Computed properties of Ti2Pt3Rh3 (R-3m)

Ti2Pt3Rh3 was built from TiRh3 (Pm-3m) by making a 1 + 1 superlattice of Rh and Zn (111) planes, then replacing Zn by Pt.

VASP relaxed the cell in r2SCAN, with PBE PAW potentials (Ti_sv, Rh_pv, Pt), a 450 eV cutoff, Gaussian smearing of 0.1 eV. That geometry also served for RPA@r2SCAN (VASP). A copy was also relaxed with PBEsol (VASP) and the machine-learned potential PET-OMat-S.

Computing times, on virtual CPUs of a shared Intel Xeon server
Method | k-points | One run
r2SCAN (VASP) | 9×9×9 | not given
r2SCAN (GPAW) | 9×9×9 | 7.2 min on 8 CPUs
PBEsol (VASP) | 9×9×9 | not given
rMS-RPBEl (VASP) | 9×9×9 | not given
RPA@r2SCAN (VASP) | n/a | not given
PET-OMat-S | n/a | under 1 s on 1 CPU
One run is the wall time to compute the 8-atom cell from scratch, at fixed geometry with those k-points, plus any analysis of its bands, orbitals and charges, which differs between methods. The RPA's time for a cell covers about twenty starts of its program, on the primitive cell and several k-meshes, which count as one run.

The RPA's numerical error is about 5 meV per atom in a crystal with a clear gap and 15 in one without, or at times three times that, so it doesn't resolve smaller differences. The density of states is a broadened average over interpolated bands, and can be 20% or more from the value at the Fermi level itself.

The crystal is trigonal (R-3m). Its primitive cell in fractional coordinates:
a, b, c = 5.474, 5.474, 5.472 Å; α, β, γ = 59.98°, 90°, 120°
Ti 0 0 0
Ti 0.5 0 0.5
Pt 0.5 0.5 0
Pt 0.5 0 0
Pt 0 0.5 0
Rh 0 0.5 0.5
Rh 0 0 0.5
Rh 0.5 0.5 0.5

Property | r2SCAN | PBEsol | RPA@r2SCAN | PET-OMat-S
Formation energy (eV/atom) | −0.846 | −0.809 | −0.809 | −0.787
Volume per atom (Å³) | 14.49 | 14.19 | n/a | 14.73
Bulk modulus (GPa) | n/a | n/a | n/a | 236
Density of states at E_F (states/eV per atom) | 0.57 | 0.57 | n/a | n/a

It has no band gap in r2SCAN, and the states at the Fermi level are mainly Rh d and Pt d.

At 0 K, PET-OMat-S finds no imaginary vibration in a supercell of 64 atoms.